Relaxed structures: Hf3VC4

One point defect at a time was put into Hf3VC4: C vacancy (next to 6 Hf); V vacancy; Hf vacancy. The perfect cell has 32 atoms. Its lattice was held, and the atoms relaxed.

A neutral C vacancy (next to 6 Hf) in Hf3VC4 (Pm-3m), 32-atom cell, relaxed in r2SCAN:
{"group": "Im-3m", "cell": {"a": 9.077}, "sites": [["C", "6b", 0, 0, 0.5], ["C", "24h", 0, 0.2489, 0.2489], ["Hf", "12d", 0, 0.25, 0.5], ["Hf", "12e", 0, 0, 0.2559], ["V", "8c", 0.25, 0.25, 0.25]]}

A neutral C vacancy (next to 6 Hf) in Hf3VC4 (Pm-3m), 32-atom cell, relaxed in PBEsol:
{"group": "Im-3m", "cell": {"a": 9.011}, "sites": [["C", "6b", 0, 0, 0.5], ["C", "24h", 0, 0.2491, 0.2491], ["Hf", "12d", 0, 0.25, 0.5], ["Hf", "12e", 0, 0, 0.2551], ["V", "8c", 0.25, 0.25, 0.25]]}

A neutral V vacancy in Hf3VC4 (Pm-3m), 32-atom cell, relaxed in r2SCAN:
{"group": "Im-3m", "cell": {"a": 9.077}, "sites": [["C", "8c", 0.25, 0.25, 0.25], ["C", "12d", 0, 0.25, 0.5], ["C", "12e", 0, 0, 0.2729], ["Hf", "24h", 0, 0.249, 0.249], ["V", "6b", 0, 0, 0.5]]}

A neutral V vacancy in Hf3VC4 (Pm-3m), 32-atom cell, relaxed in PBEsol:
{"group": "Im-3m", "cell": {"a": 9.011}, "sites": [["C", "8c", 0.25, 0.25, 0.25], ["C", "12d", 0, 0.25, 0.5], ["C", "12e", 0, 0, 0.2717], ["Hf", "24h", 0, 0.2491, 0.2491], ["V", "6b", 0, 0, 0.5]]}

A neutral Hf vacancy in Hf3VC4 (Pm-3m), 32-atom cell, relaxed in r2SCAN:
{"group": "Fmm2", "cell": {"a": 9.077, "b": 12.837, "c": 12.837}, "sites": [["C", "8b", 0.25, 0.25, 0.248], ["C", "8b", 0.25, 0.25, 0.4958], ["C", "8c", 0, 0.1146, 0.3859], ["C", "8c", 0, 0.118, 0.8877], ["C", "8c", 0, 0.1338, 0.1332], ["C", "8c", 0, 0.1388, 0.633], ["C", "8d", 0.2403, 0, 0.2461], ["C", "8d", 0.2481, 0, 0.4981], ["Hf", "4a", 0, 0, 0.249], ["Hf", "8c", 0, 0.2496, 0.9992], ["Hf", "16e", 0.2458, 0.1235, 0.8727], ["Hf", "16e", 0.248, 0.1228, 0.6259], ["V", "4a", 0, 0, 0.4847], ["V", "4a", 0, 0, 0.9815], ["V", "8c", 0, 0.2451, 0.7318]]}

A neutral Hf vacancy in Hf3VC4 (Pm-3m), 32-atom cell, relaxed in PBEsol:
{"group": "Fmm2", "cell": {"a": 9.011, "b": 12.744, "c": 12.744}, "sites": [["C", "8b", 0.25, 0.25, 0.2481], ["C", "8b", 0.25, 0.25, 0.4968], ["C", "8c", 0, 0.1165, 0.3838], ["C", "8c", 0, 0.119, 0.8847], ["C", "8c", 0, 0.1323, 0.1309], ["C", "8c", 0, 0.1365, 0.6319], ["C", "8d", 0.2415, 0, 0.2467], ["C", "8d", 0.2483, 0, 0.4982], ["Hf", "4a", 0, 0, 0.2489], ["Hf", "8c", 0, 0.2496, 0.9992], ["Hf", "16e", 0.2466, 0.1236, 0.8728], ["Hf", "16e", 0.248, 0.1232, 0.6256], ["V", "4a", 0, 0, 0.4876], ["V", "4a", 0, 0, 0.985], ["V", "8c", 0, 0.2452, 0.7355]]}
